Relaxed structures: Ba2CoSi2O7

Shear strain was applied to Ba2CoSi2O7 between [110] and [001]. The strain is the decrease of the right angle between them, in hundredths of a radian. Only the atoms relaxed in the strained cells.

Ba2CoSi2O7 (P-421m), spin-polarized, relaxed in PBEsol (VASP):
{"group": "P-42_1m", "cell": {"a": 8.204, "c": 5.408}, "sites": [["Ba", "4e", 0.1653, 0.6653, 0.0089], ["Co", "2b", 0, 0, 0.5], ["O", "2c", 0, 0.5, 0.639], ["O", "4e", 0.1385, 0.3615, 0.2407], ["O", "8f", 0.0782, 0.1935, 0.6763], ["Si", "4e", 0.137, 0.363, 0.5389]]}

Ba2CoSi2O7 (P-421m), +1.5% shear strain between [110] and [001], spin-polarized, relaxed in PBEsol (VASP):
{"group": "Cm", "cell": {"a": 11.602, "b": 11.602, "c": 5.409, "beta": 90.86}, "sites": [["Ba", "2a", 0.165, 0, 0.9896], ["Ba", "2a", 0.3345, 0.5, 0.9925], ["Ba", "4b", 0.4994, 0.1653, 0.009], ["Co", "4b", 0.2506, 0.2507, 0.5], ["O", "2a", 0.0006, 0.5, 0.6391], ["O", "2a", 0.001, 0, 0.3612], ["O", "2a", 0.138, 0.5, 0.2409], ["O", "2a", 0.361, 0, 0.2404], ["O", "4b", 0.0003, 0.1386, 0.7593], ["O", "4b", 0.1135, 0.1927, 0.3252], ["O", "4b", 0.1928, 0.3857, 0.6766], ["O", "4b", 0.308, 0.114, 0.6758], ["O", "4b", 0.3852, 0.3079, 0.3222], ["Si", "2a", 0.137, 0.5, 0.5391], ["Si", "2a", 0.3629, 0, 0.5386], ["Si", "4b", 0.0001, 0.1371, 0.4611]]}

Ba2CoSi2O7 (P-421m), +3% shear strain between [110] and [001], spin-polarized, relaxed in PBEsol (VASP):
{"group": "Cm", "cell": {"a": 11.603, "b": 11.602, "c": 5.409, "beta": 91.72}, "sites": [["Ba", "2a", 0.1647, 0, 0.9882], ["Ba", "2a", 0.3342, 0.5, 0.994], ["Ba", "4b", 0.4989, 0.1653, 0.0091], ["Co", "4b", 0.2513, 0.2513, 0.4999], ["O", "2a", 0.0012, 0.5, 0.6392], ["O", "2a", 0.0019, 0, 0.3617], ["O", "2a", 0.1374, 0.5, 0.241], ["O", "2a", 0.3605, 0, 0.2401], ["O", "4b", 0.0006, 0.1387, 0.7595], ["O", "4b", 0.1128, 0.1929, 0.3268], ["O", "4b", 0.1933, 0.3855, 0.6768], ["O", "4b", 0.3084, 0.1138, 0.6751], ["O", "4b", 0.3845, 0.3082, 0.3207], ["Si", "2a", 0.1369, 0.5, 0.5393], ["Si", "2a", 0.3629, 0, 0.5383], ["Si", "4b", 0.0002, 0.1371, 0.4613]]}

Ba2CoSi2O7 (P-421m), +4.5% shear strain between [110] and [001], spin-polarized, relaxed in PBEsol (VASP):
{"group": "Cm", "cell": {"a": 11.604, "b": 11.602, "c": 5.41, "beta": 92.58}, "sites": [["Ba", "2a", 0.1644, 0, 0.9868], ["Ba", "2a", 0.334, 0.5, 0.9955], ["Ba", "4b", 0.4983, 0.1653, 0.0093], ["Co", "4b", 0.252, 0.252, 0.4997], ["O", "2a", 0.0017, 0.5, 0.6394], ["O", "2a", 0.0029, 0, 0.3626], ["O", "2a", 0.1368, 0.5, 0.241], ["O", "2a", 0.3602, 0, 0.2397], ["O", "4b", 0.001, 0.139, 0.7596], ["O", "4b", 0.1122, 0.1932, 0.3284], ["O", "4b", 0.1938, 0.3854, 0.6769], ["O", "4b", 0.3088, 0.1136, 0.6742], ["O", "4b", 0.3839, 0.3084, 0.3193], ["Si", "2a", 0.1367, 0.5, 0.5394], ["Si", "2a", 0.3628, 0, 0.5378], ["Si", "4b", 0.0004, 0.1372, 0.4615]]}
